Relaxed structures: NaYS2

Films of NaYS2 with (11-20) faces were cut to different thicknesses. Each has the bulk's composition, and bare surfaces. The in-plane lattice was held at the bulk's, and all atoms relaxed.

The (11-20) surface of NaYS2 (R-3m), 4.0 Å film, relaxed in PBE (VASP):
8
Lattice="7.0607 -0.0003 0 -2.2452 6.5211 0 0 0 14.9908" pbc="T T F"
S 1.414 1.471 6.407
S 3.402 5.05 6.407
Na -1.123 3.261 6.721
Y 3.53 0 7.037
Y 2.408 3.26 7.954
Na 0 0 8.27
S 4.524 1.79 8.583
S 0.291 4.731 8.583

The (11-20) surface of NaYS2 (R-3m), 6.0 Å film, relaxed in PBE (VASP):
12
Lattice="7.0607 -0.0003 0 -2.2452 6.5211 0 0 0 16.9815" pbc="T T F"
S 1.486 1.593 6.478
S 3.33 4.928 6.478
Na -1.123 3.261 6.562
Y 3.53 0 6.704
Na 0 0 8.491
S 4.65 1.614 8.491
Y 2.408 3.26 8.491
S 0.165 4.907 8.491
Y 3.53 0 10.278
Na -1.123 3.261 10.419
S 1.486 1.593 10.504
S 3.33 4.928 10.504

The (11-20) surface of NaYS2 (R-3m), 8.0 Å film, relaxed in PBE (VASP):
16
Lattice="7.0607 -0.0003 0 -2.2452 6.5211 0 0 0 18.9723" pbc="T T F"
S 1.464 1.572 6.438
S 3.352 4.949 6.438
Na -1.123 3.261 6.673
Y 3.53 0 6.835
Na 0 0 8.297
Y 2.408 3.26 8.253
S 4.611 1.618 8.544
S 0.204 4.903 8.544
S 1.327 1.643 10.428
S 3.489 4.878 10.428
Y 3.53 0 10.719
Na -1.123 3.261 10.675
Y 2.408 3.26 12.137
Na 0 0 12.299
S 4.474 1.688 12.534
S 0.341 4.832 12.534
